Relaxed structures: InGa3As2Sb2

Biaxial strain was applied to InGa3As2Sb2 in the (001) plane. Positive strain is tensile. Indices refer to the conventional cell of the ordered crystal (Pm). The atoms and the rest of the lattice relaxed, so that the only stress is the imposed one.

InGa3As2Sb2 (Pm), -1% biaxial strain in the (001) plane, relaxed in PBEsol (VASP):
{"group": "Pm", "cell": {"a": 6.877, "b": 4.19, "c": 7.372, "beta": 90.15}, "sites": [["As", "1a", 0.1343, 0, 0.1459], ["As", "1a", 0.629, 0, 0.838], ["Ga", "1a", 0.4908, 0, 0.148], ["Ga", "1a", 0.9875, 0, 0.8461], ["Ga", "1b", 0.5129, 0.5, 0.685], ["In", "1b", 0.0121, 0.5, 0.321], ["Sb", "1b", 0.1292, 0.5, 0.682], ["Sb", "1b", 0.6081, 0.5, 0.3339]]}

InGa3As2Sb2 (Pm), -2% biaxial strain in the (001) plane, relaxed in PBEsol (VASP):
{"group": "Pm", "cell": {"a": 6.807, "b": 4.147, "c": 7.422, "beta": 90.16}, "sites": [["As", "1a", 0.1338, 0, 0.1434], ["As", "1a", 0.6284, 0, 0.8402], ["Ga", "1a", 0.4918, 0, 0.1488], ["Ga", "1a", 0.988, 0, 0.8454], ["Ga", "1b", 0.5135, 0.5, 0.6859], ["In", "1b", 0.0128, 0.5, 0.3205], ["Sb", "1b", 0.1285, 0.5, 0.6792], ["Sb", "1b", 0.6072, 0.5, 0.3366]]}

InGa3As2Sb2 (Pm), -3% biaxial strain in the (001) plane, relaxed in PBEsol (VASP):
{"group": "Pm", "cell": {"a": 6.738, "b": 4.105, "c": 7.476, "beta": 90.18}, "sites": [["As", "1a", 0.1333, 0, 0.1405], ["As", "1a", 0.6278, 0, 0.8427], ["Ga", "1a", 0.4929, 0, 0.1498], ["Ga", "1a", 0.9886, 0, 0.8445], ["Ga", "1b", 0.514, 0.5, 0.6871], ["In", "1b", 0.0135, 0.5, 0.3195], ["Sb", "1b", 0.1276, 0.5, 0.6761], ["Sb", "1b", 0.6063, 0.5, 0.3398]]}

InGa3As2Sb2 (Pm), -3% biaxial strain in the (001) plane, other dimensions held, relaxed in PBEsol (VASP):
{"group": "Pm", "cell": {"a": 6.738, "b": 4.105, "c": 7.325, "beta": 90.14}, "sites": [["As", "1a", 0.1339, 0, 0.1427], ["As", "1a", 0.6282, 0, 0.8403], ["Ga", "1a", 0.4918, 0, 0.1492], ["Ga", "1a", 0.9872, 0, 0.8445], ["Ga", "1b", 0.514, 0.5, 0.6866], ["In", "1b", 0.0127, 0.5, 0.3202], ["Sb", "1b", 0.1291, 0.5, 0.679], ["Sb", "1b", 0.6071, 0.5, 0.3375]]}
